Relaxed structures: LuScSi2O7

In LuScSi2O7, one O atom in 21 (site 4 of 4) was replaced by N, F or Cl. All runs used one cell of 33 atoms, in which the atoms and the lattice relaxed.

N substituting for O (site 4 of 4) in LuScSi2O7 (C2), 1 in 21, spin-polarized, relaxed in r2SCAN:
33
Lattice="5.6224 -0.0023 4.6662 4.3267 -4.3474 -4.575 4.3206 4.3382 -4.572" pbc="T T T"
Si 9.702 -0.013 -7.252
O 8.157 -0.229 -6.783
Si 6.576 -0.015 -6.45
O 10.556 0.009 -5.862
O 6.358 1.356 -5.594
O 6.172 -1.312 -5.545
Lu 7.648 -2.612 -4.598
Sc 4.321 -1.617 -4.562
Lu 4.331 1.69 -4.571
Sc 7.634 2.706 -4.571
O 9.093 -1.316 -3.57
O 5.747 3.034 -3.591
O 5.565 -2.979 -3.544
O 8.892 1.338 -3.525
O 4.784 0.007 -3.259
O 11.432 0.004 -3.215
Si 8.698 -0.026 -2.648
O 7.135 -0.253 -2.261
Si 5.584 -0.018 -1.846
O 2.838 0.016 -1.294
O 9.47 0.005 -1.219
O 5.396 1.356 -0.979
O 8.716 -2.987 -0.865
O 5.195 -1.307 -0.92
O 8.536 3.036 -0.821
Lu 6.631 -2.633 0.068
Sc 6.643 2.713 0.072
O 8.049 -1.303 1.047
O 7.877 1.362 1.096
N 3.755 0.01 1.331
Si 7.671 -0.006 1.959
O 6.103 -0.202 2.342
Si 4.565 -0.002 2.831

N substituting for O (site 4 of 4) in LuScSi2O7 (C2), 1 in 21, spin-polarized, relaxed in PBE:
33
Lattice="5.6477 -0.0024 4.7021 4.3576 -4.3923 -4.6239 4.3526 4.3857 -4.6223" pbc="T T T"
Si 9.773 -0.008 -7.344
O 8.22 -0.225 -6.854
Si 6.628 -0.012 -6.511
O 10.637 0.011 -5.939
O 6.224 -1.322 -5.595
O 6.409 1.373 -5.649
Lu 7.7 -2.653 -4.646
Sc 4.353 -1.63 -4.614
Lu 4.364 1.698 -4.623
Sc 7.688 2.745 -4.621
O 5.593 -3.006 -3.591
O 9.149 -1.325 -3.628
O 8.946 1.356 -3.576
O 5.779 3.069 -3.644
O 4.81 0.006 -3.293
O 11.502 0.003 -3.256
Si 8.753 -0.022 -2.694
O 7.18 -0.252 -2.296
Si 5.619 -0.015 -1.866
O 2.852 0.014 -1.313
O 9.53 0.003 -1.249
O 5.434 1.372 -0.991
O 8.772 -3.016 -0.882
O 5.232 -1.316 -0.927
O 8.59 3.071 -0.833
Lu 6.67 -2.669 0.063
Sc 6.685 2.743 0.066
O 8.087 -1.313 1.036
O 7.912 1.378 1.089
N 3.757 0.004 1.345
Si 7.707 -0.005 1.959
O 6.126 -0.203 2.348
Si 4.576 -0.002 2.853

F substituting for O (site 4 of 4) in LuScSi2O7 (C2), 1 in 21, spin-polarized, relaxed in r2SCAN:
33
Lattice="5.6605 0.003 4.5924 4.3624 -4.4136 -4.5147 4.36 4.4024 -4.5062" pbc="T T T"
Si 9.769 -0.033 -7.171
O 8.211 -0.192 -6.715
Si 6.62 -0.043 -6.379
O 10.622 -0.023 -5.784
O 6.25 -1.342 -5.468
O 6.333 1.307 -5.529
Lu 7.66 -2.618 -4.562
Sc 7.694 2.621 -4.636
Lu 4.364 1.684 -4.499
Sc 4.346 -1.638 -4.426
O 5.766 3.109 -3.6
O 5.694 -3.05 -3.49
O 9.121 -1.362 -3.51
O 9.016 1.317 -3.508
O 4.808 0.014 -3.184
O 11.518 -0.044 -3.211
Si 8.767 -0.028 -2.62
O 7.187 -0.154 -2.266
Si 5.646 0.016 -1.79
O 2.863 0.047 -1.248
O 9.534 -0.016 -1.193
O 5.399 1.399 -0.953
O 8.755 -3.039 -0.876
O 8.605 3.064 -0.893
O 5.319 -1.252 -0.834
Sc 6.661 2.755 0.048
Lu 6.665 -2.689 0.059
O 8.056 -1.299 1.016
O 7.941 1.39 1.06
F 3.875 0.076 1.403
Si 7.745 0.016 1.919
O 6.163 -0.138 2.306
Si 4.683 0.007 2.869

F substituting for O (site 4 of 4) in LuScSi2O7 (C2), 1 in 21, spin-polarized, relaxed in PBE:
33
Lattice="5.6887 -0.0018 4.665 4.3871 -4.4407 -4.5851 4.3818 4.4326 -4.5823" pbc="T T T"
Si 9.833 -0.018 -7.296
O 8.257 -0.176 -6.875
Si 6.665 -0.023 -6.495
O 10.668 -0.005 -5.882
O 6.308 -1.331 -5.564
O 6.417 1.345 -5.621
Sc 7.708 2.656 -4.673
Lu 7.698 -2.64 -4.641
Lu 4.387 1.69 -4.562
Sc 4.38 -1.63 -4.542
O 5.725 -3.064 -3.567
O 9.137 -1.352 -3.577
O 9.02 1.346 -3.553
O 5.83 3.12 -3.643
O 11.562 -0.018 -3.254
O 4.85 0.007 -3.24
Si 8.796 -0.02 -2.658
O 7.222 -0.168 -2.223
Si 5.65 -0.002 -1.807
O 2.874 0.019 -1.271
O 9.608 0.001 -1.232
O 8.805 -3.05 -0.909
O 5.286 -1.308 -0.875
O 5.399 1.381 -0.947
O 8.668 3.089 -0.885
Lu 6.689 -2.718 0.056
Sc 6.688 2.769 0.054
O 8.123 -1.333 1.032
O 8.003 1.384 1.079
F 3.89 0.044 1.436
Si 7.799 -0.002 1.941
O 6.198 -0.155 2.318
Si 4.72 0.001 2.924

Cl substituting for O (site 4 of 4) in LuScSi2O7 (C2), 1 in 21, spin-polarized, relaxed in r2SCAN:
33
Lattice="5.7393 0.0171 4.6849 4.4162 -4.4026 -4.6112 4.4349 4.4115 -4.6025" pbc="T T T"
Si 9.738 -0.089 -7.235
O 8.244 -0.557 -6.573
Si 6.618 -0.115 -6.459
O 10.669 -0.013 -5.882
O 6.167 -1.402 -5.552
O 6.444 1.271 -5.64
Lu 8.081 -2.348 -5.137
Sc 7.819 2.642 -4.777
Lu 4.452 1.659 -4.629
Sc 4.343 -1.628 -4.458
O 9.367 -1.341 -3.657
O 5.716 3.127 -3.667
O 9.193 1.32 -3.594
O 5.138 -3.084 -3.363
O 4.903 0.014 -3.269
O 11.765 -0.015 -3.268
Si 8.932 -0.046 -2.734
O 7.336 -0.264 -2.469
Si 5.826 -0.025 -1.92
O 9.638 -0.003 -1.269
O 2.976 0.152 -1.329
O 5.698 1.408 -1.123
O 5.442 -1.245 -0.916
O 8.839 -2.945 -0.802
O 8.83 3.16 -0.832
Sc 6.861 2.787 0.024
Lu 6.73 -2.677 0.066
O 8.113 -1.244 1.083
O 8.11 1.43 1.066
Cl 3.766 0.235 1.31
Si 7.875 0.092 1.976
O 6.321 0.027 2.486
Si 4.86 0.112 3.088

Cl substituting for O (site 4 of 4) in LuScSi2O7 (C2), 1 in 21, spin-polarized, relaxed in PBE:
33
Lattice="5.7721 0.0177 4.7359 4.4489 -4.4387 -4.6708 4.4662 4.4437 -4.6594" pbc="T T T"
Si 9.812 -0.1 -7.337
O 8.304 -0.584 -6.675
Si 6.668 -0.111 -6.539
O 10.74 -0.009 -5.966
O 6.523 1.295 -5.712
O 6.218 -1.403 -5.612
Lu 8.139 -2.372 -5.209
Sc 7.869 2.679 -4.84
Lu 4.486 1.663 -4.682
Sc 4.381 -1.649 -4.516
O 9.413 -1.339 -3.718
O 5.783 3.136 -3.711
O 9.221 1.345 -3.646
O 5.163 -3.123 -3.427
O 4.943 0.004 -3.314
O 11.834 -0.003 -3.308
Si 8.983 -0.038 -2.774
O 7.384 -0.278 -2.467
Si 5.856 -0.03 -1.939
O 3 0.134 -1.352
O 9.718 0.012 -1.304
O 5.727 1.411 -1.131
O 5.449 -1.271 -0.938
O 8.893 -2.962 -0.825
O 8.895 3.184 -0.837
Sc 6.902 2.814 0.029
Lu 6.765 -2.708 0.057
O 8.16 -1.26 1.081
O 8.169 1.439 1.073
Cl 3.79 0.231 1.325
Si 7.928 0.087 1.984
O 6.361 0.032 2.51
Si 4.894 0.114 3.131
